Relaxed structures: GaAl3N4

In GaAl3N4, one N atom in 16 was replaced by C, O or Se. All runs used one cell of 32 atoms, in which the atoms and the lattice relaxed.

GaAl3N4 (P-43m), relaxed in PBEsol (VASP):
{"group": "P-43m", "cell": {"a": 4.407}, "sites": [["Al", "3c", 0, 0.5, 0.5], ["Ga", "1a", 0, 0, 0], ["N", "4e", 0.2552, 0.2552, 0.7448]]}

C substituting for N in GaAl3N4 (P-43m), 1 in 16, spin-polarized, relaxed in PBEsol (VASP):
{"group": "R3m", "cell": {"a": 12.499, "c": 7.671}, "sites": [["Al", "9b", 0.0834, 0.1668, 0.6656], ["Al", "9b", 0.1707, 0.0853, 0.3364], ["Al", "18c", 0.0846, 0.4173, 0.667], ["C", "3a", 0, 0, 0.2496], ["Ga", "3a", 0, 0, 0.9974], ["Ga", "9b", 0.0008, 0.5004, 0.0012], ["N", "9b", 0.0858, 0.1715, 0.9118], ["N", "9b", 0.1644, 0.0822, 0.5835], ["N", "9b", 0.1667, 0.3334, 0.5884], ["N", "18c", 0.0836, 0.4135, 0.915]]}

O substituting for N in GaAl3N4 (P-43m), 1 in 16, relaxed in PBEsol (VASP):
{"group": "R3m", "cell": {"a": 12.473, "c": 7.65}, "sites": [["Al", "9b", 0.0836, 0.1672, 0.6661], ["Al", "9b", 0.171, 0.0855, 0.3361], ["Al", "18c", 0.0829, 0.4162, 0.6669], ["Ga", "3a", 0, 0, 0.9832], ["Ga", "9b", 0.1669, 0.3338, 0.3338], ["N", "9b", 0.0853, 0.1707, 0.9157], ["N", "9b", 0.1624, 0.0812, 0.581], ["N", "9b", 0.1668, 0.3336, 0.5887], ["N", "18c", 0.0858, 0.416, 0.9148], ["O", "3a", 0, 0, 0.2619]]}

Se substituting for N in GaAl3N4 (P-43m), 1 in 16, spin-polarized, relaxed in PBEsol (VASP):
{"group": "R3m", "cell": {"a": 12.69, "c": 7.742}, "sites": [["Al", "9b", 0.0837, 0.1675, 0.6635], ["Al", "9b", 0.2009, 0.1004, 0.3502], ["Al", "18c", 0.0861, 0.4171, 0.6676], ["Ga", "3a", 0, 0, 0.9451], ["Ga", "9b", 0.0027, 0.5014, 0.0024], ["N", "9b", 0.0001, 0.5, 0.2553], ["N", "9b", 0.0873, 0.1746, 0.9097], ["N", "9b", 0.1665, 0.0833, 0.588], ["N", "18c", 0.0797, 0.4096, 0.9154], ["Se", "3a", 0, 0, 0.2497]]}

Se substituting for N in GaAl3N4 (P-43m), 1 in 16, spin-polarized, relaxed in r2SCAN (VASP):
{"group": "R3m", "cell": {"a": 12.682, "c": 7.729}, "sites": [["Al", "9b", 0.0836, 0.1671, 0.6642], ["Al", "9b", 0.2003, 0.1001, 0.3497], ["Al", "18c", 0.0858, 0.4169, 0.6677], ["Ga", "3a", 0, 0, 0.9436], ["Ga", "9b", 0.0027, 0.5013, 0.002], ["N", "9b", 0.0001, 0.5001, 0.256], ["N", "9b", 0.0877, 0.1755, 0.9101], ["N", "9b", 0.1662, 0.0831, 0.5873], ["N", "18c", 0.0802, 0.4093, 0.9155], ["Se", "3a", 0, 0, 0.2487]]}
